TiTa2Nb5C4 (P3m1)

The starting structure is that of Nb2C (P-3m1), with 1/8 of the Nb replaced by Ti and 1/4 of the Nb replaced by Ta in one ordered arrangement.

How was it computed?
Structure relaxed by PBEsol in the program GPAW. Also run on that structure: r2SCAN (Quantum ESPRESSO). Relaxed separately: the machine-learned potential SevenNet-l3i5.

Computing times, on virtual CPUs of a shared server
Method | k-points | One run
PBEsol (GPAW) | 12×12×2 | 3.9 min on 8 CPUs
r2SCAN (Quantum ESPRESSO) | 12×12×2 | not given
SevenNet-l3i5 | n/a | under 1 s on 1 CPU
One run is the wall time to compute the 12-atom cell from scratch, at fixed geometry with those k-points, plus any analysis of its bands, orbitals and charges, which differs between methods.

The density of states is a broadened average over interpolated bands, and can be 20% or more from the value at the Fermi level itself. The formation energy's elemental references include diamond-cubic C.

What does the calculation predict?
Method | Formation energy (eV/atom) | Volume per atom (Å³) | Bulk modulus (GPa) | Density of states within 0.4 eV of E_F (states/eV per atom)
PBEsol | −0.591 | 13.60 | n/a | 0.52
SevenNet-l3i5 | −0.554 | 14.13 | 201 | n/a
r2SCAN | n/a | n/a | n/a | 0.43

It has no band gap in PBEsol, and the states at the Fermi level are mainly Nb d and Ta d. All-electron PBEsol in the program Elk has no result, as it failed a test of convergence.

What is known of its stability?
At 0 K, SevenNet-l3i5 finds no imaginary vibration in a supercell of 48 atoms.

Where are the atoms?
data_TiTa2Nb5C4
_symmetry_space_group_name_H-M 'P3m1'
_symmetry_Int_Tables_number 156
_cell_length_a 3.093
_cell_length_b 3.093
_cell_length_c 19.702
_cell_angle_alpha 90
_cell_angle_beta 90
_cell_angle_gamma 120
loop_
_atom_site_label
_atom_site_fract_x
_atom_site_fract_y
_atom_site_fract_z
C1 0.3333 0.6667 0.0019
C2 0.3333 0.6667 0.2481
C3 0.3333 0.6667 0.4986
C4 0.3333 0.6667 0.7503
Ti1 0 0 0.1882
Nb1 0.6667 0.3333 0.311
Nb2 0 0 0.6874
Nb3 0.6667 0.3333 0.5619
Nb4 0 0 0.9389
Nb5 0.6667 0.3333 0.8132
Ta1 0.6667 0.3333 0.0651
Ta2 0 0 0.4355